Crystal record: ZrTe3 (P4/nmm)

ZrTe3 was modelled from PbTe3 (P21/m) by replacing Pb by Zr.

How was it computed?
We optimised the atoms and lattice with plane-wave r2SCAN in VASP, keeping the symmetry. For comparison we relaxed it with PBEsol (VASP) and the machine-learned potential MACE-MPA-0.

Computing times, on virtual CPUs of a shared AMD EPYC server
Method | k-points | One run
r2SCAN (VASP) | 9×9×3 | not given
r2SCAN (GPAW) | 9×9×3 | 3.1 min on 8 CPUs
PBEsol (VASP) | 9×9×3 | not given
MS2 (VASP) | 9×9×3 | not given
MACE-MPA-0 | n/a | under 1 s on 1 CPU
One run is the wall time to compute the 8-atom cell from scratch, at fixed geometry with those k-points, plus any analysis of its bands, orbitals and charges, which differs between methods.

An atom moved by 0.8 Å as the cell relaxed, so its bonds may not be those that it was built with. A machine-learned potential finds that this structure, once disturbed, distorts and gains at least 5 meV per atom. The density of states is a broadened average over interpolated bands, and can be 20% or more from the value at the Fermi level itself.

What does the calculation predict?
Property | Method and value
Formation energy (eV/atom) | r2SCAN gives −0.447, PBEsol gives −0.424, MACE-MPA-0 gives −0.430
Volume per atom (Å³) | r2SCAN gives 29.63, PBEsol gives 27.74, MACE-MPA-0 gives 30.26
Density of states at E_F (states/eV per atom) | r2SCAN gives 0.64, PBEsol gives 0.67

It has no band gap in r2SCAN, and the states at the Fermi level are mainly Zr d and Te p. With 11×11×4 k-points in place of 9×9×3, r2SCAN gives a density of states at E_F of 0.58 states/eV per atom.

What has been measured?
A sample of this composition has been made, with a cell that fits P21/m (quoted by Hoesch et al., 2009).

What is known of its stability?
At 0 K, MACE-MPA-0 finds almost no stiffness against one strain.

Where are the atoms?
The crystal is tetragonal (P4/nmm). Its primitive cell in fractional coordinates:
a, b, c = 4.111, 4.111, 14.021 Å; α, β, γ = 90°, 90°, 90°
Te 0.25 0.25 0.1876
Te 0.75 0.75 0.8124
Te 0.25 0.25 0.8733
Te 0.75 0.75 0.1267
Te 0.25 0.25 0.6219
Te 0.75 0.75 0.3781
Zr 0.25 0.25 0.4147
Zr 0.75 0.75 0.5853